Relaxed structures: ZrTi3Si2Ge2

In ZrTi3Si2Ge2, every Ti atom was replaced by Nb, Hf or W. Each began in the structure of ZrTi3Si2Ge2, and the atoms and the lattice relaxed within its symmetry.

ZrW3Si2Ge2 (Pmm2), held on the lattice of ZrTi3Si2Ge2, relaxed in PBEsol (GPAW):
{"group": "Pmm2", "cell": {"a": 3.705, "b": 7.505, "c": 4.551}, "sites": [["Ge", "2h", 0.5, 0.2394, 0.0063], ["Si", "2g", 0, 0.244, 0.5246], ["W", "1a", 0, 0, 0.1129], ["W", "1c", 0.5, 0, 0.5738], ["W", "1d", 0.5, 0.5, 0.576], ["Zr", "1b", 0, 0.5, 0.0813]]}
